Relaxed structures: Ca5Ir3O12

In Ca5Ir3O12, one Ca atom in 10 (6-fold site) was replaced by Sr, Cd or Pb. All runs used one cell of 40 atoms, in which the atoms and the lattice relaxed.

Ca5Ir3O12 (P-62m), relaxed in r2SCAN (VASP):
{"group": "P-62m", "cell": {"a": 9.397, "c": 3.212}, "sites": [["Ca", "2c", "1/3", "2/3", 0], ["Ca", "3f", 0, 0.7138, 0], ["Ir", "3g", 0, 0.3325, 0.5], ["O", "3f", 0, 0.2006, 0], ["O", "3f", 0, 0.4594, 0], ["O", "6k", 0.2027, 0.7566, 0.5]]}

Ca5Ir3O12 (P-62m), relaxed in PBEsol (VASP):
{"group": "P-62m", "cell": {"a": 9.33, "c": 3.2}, "sites": [["Ca", "2c", "1/3", "2/3", 0], ["Ca", "3f", 0, 0.2867, 0], ["Ir", "3g", 0, 0.6683, 0.5], ["O", "3f", 0, 0.5412, 0], ["O", "3f", 0, 0.7998, 0], ["O", "6k", 0.202, 0.4466, 0.5]]}

Sr substituting for Ca (6-fold site) in Ca5Ir3O12 (P-62m), 1 in 10, relaxed in r2SCAN (VASP):
{"group": "P-6", "cell": {"a": 9.437, "c": 6.445}, "sites": [["Ca", "1b", 0, 0, 0.5], ["Ca", "1c", "1/3", "2/3", 0], ["Ca", "1d", "1/3", "2/3", 0.5], ["Ca", "3j", 0.3824, 0.0475, 0], ["Ca", "3k", 0.382, 0.0473, 0.5], ["Ir", "6l", 0.3354, 0.3345, 0.2504], ["O", "3j", 0.1247, 0.7918, 0], ["O", "3j", 0.4661, 0.3337, 0], ["O", "3k", 0.1256, 0.7916, 0.5], ["O", "3k", 0.4674, 0.3359, 0.5], ["O", "6l", 0.1135, 0.5367, 0.2495], ["O", "6l", 0.227, 0.0927, 0.2558], ["Sr", "1a", 0, 0, 0]]}

Sr substituting for Ca (6-fold site) in Ca5Ir3O12 (P-62m), 1 in 10, relaxed in PBEsol (VASP):
{"group": "P-6", "cell": {"a": 9.37, "c": 6.421}, "sites": [["Ca", "1b", 0, 0, 0.5], ["Ca", "1c", "1/3", "2/3", 0], ["Ca", "1d", "1/3", "2/3", 0.5], ["Ca", "3j", 0.3821, 0.3351, 0], ["Ca", "3k", 0.3816, 0.3347, 0.5], ["Ir", "6l", 0.336, 0.0016, 0.2504], ["O", "3j", 0.124, 0.3327, 0], ["O", "3j", 0.4664, 0.1328, 0], ["O", "3k", 0.125, 0.3339, 0.5], ["O", "3k", 0.4679, 0.1319, 0.5], ["O", "6l", 0.114, 0.578, 0.2495], ["O", "6l", 0.2266, 0.1352, 0.2559], ["Sr", "1a", 0, 0, 0]]}

Cd substituting for Ca (6-fold site) in Ca5Ir3O12 (P-62m), 1 in 10, relaxed in r2SCAN (VASP):
{"group": "P-6", "cell": {"a": 9.4, "c": 6.415}, "sites": [["Ca", "1b", 0, 0, 0.5], ["Ca", "1c", "1/3", "2/3", 0], ["Ca", "1d", "1/3", "2/3", 0.5], ["Ca", "3j", 0.3758, 0.3303, 0], ["Ca", "3k", 0.3795, 0.3325, 0.5], ["Cd", "1a", 0, 0, 0], ["Ir", "6l", 0.3371, 0.0014, 0.25], ["O", "3j", 0.1276, 0.3386, 0], ["O", "3j", 0.4678, 0.1328, 0], ["O", "3k", 0.1257, 0.3357, 0.5], ["O", "3k", 0.4678, 0.1342, 0.5], ["O", "6l", 0.1125, 0.5786, 0.2504], ["O", "6l", 0.2198, 0.1279, 0.2494]]}

Cd substituting for Ca (6-fold site) in Ca5Ir3O12 (P-62m), 1 in 10, relaxed in PBEsol (VASP):
{"group": "P-6", "cell": {"a": 9.336, "c": 6.393}, "sites": [["Ca", "1b", 0, 0, 0.5], ["Ca", "1c", "1/3", "2/3", 0], ["Ca", "1d", "1/3", "2/3", 0.5], ["Ca", "3j", 0.3748, 0.045, 0], ["Ca", "3k", 0.3792, 0.0467, 0.5], ["Cd", "1a", 0, 0, 0], ["Ir", "6l", 0.3383, 0.3361, 0.25], ["O", "3j", 0.1268, 0.7881, 0], ["O", "3j", 0.4686, 0.3353, 0], ["O", "3k", 0.1252, 0.7889, 0.5], ["O", "3k", 0.4686, 0.3339, 0.5], ["O", "6l", 0.113, 0.5329, 0.2503], ["O", "6l", 0.2199, 0.0914, 0.2501]]}

Pb substituting for Ca (6-fold site) in Ca5Ir3O12 (P-62m), 1 in 10, relaxed in r2SCAN (VASP):
{"group": "P-6", "cell": {"a": 9.417, "c": 6.44}, "sites": [["Ca", "1b", 0, 0, 0.5], ["Ca", "1c", "1/3", "2/3", 0], ["Ca", "1d", "1/3", "2/3", 0.5], ["Ca", "3j", 0.3815, 0.335, 0], ["Ca", "3k", 0.3815, 0.3345, 0.5], ["Ir", "6l", 0.3365, 0.0016, 0.2505], ["O", "3j", 0.1241, 0.3304, 0], ["O", "3j", 0.4662, 0.1329, 0], ["O", "3k", 0.1245, 0.334, 0.5], ["O", "3k", 0.4691, 0.1338, 0.5], ["O", "6l", 0.1128, 0.5781, 0.2495], ["O", "6l", 0.2214, 0.1298, 0.2514], ["Pb", "1a", 0, 0, 0]]}

Pb substituting for Ca (6-fold site) in Ca5Ir3O12 (P-62m), 1 in 10, relaxed in PBEsol (VASP):
{"group": "P-6", "cell": {"a": 9.355, "c": 6.418}, "sites": [["Ca", "1b", 0, 0, 0.5], ["Ca", "1c", "1/3", "2/3", 0], ["Ca", "1d", "1/3", "2/3", 0.5], ["Ca", "3j", 0.381, 0.3349, 0], ["Ca", "3k", 0.3811, 0.3347, 0.5], ["Ir", "6l", 0.3376, 0.0026, 0.2505], ["O", "3j", 0.1227, 0.3299, 0], ["O", "3j", 0.467, 0.1336, 0], ["O", "3k", 0.1239, 0.3343, 0.5], ["O", "3k", 0.4699, 0.134, 0.5], ["O", "6l", 0.1134, 0.5795, 0.2493], ["O", "6l", 0.2219, 0.1309, 0.2524], ["Pb", "1a", 0, 0, 0]]}
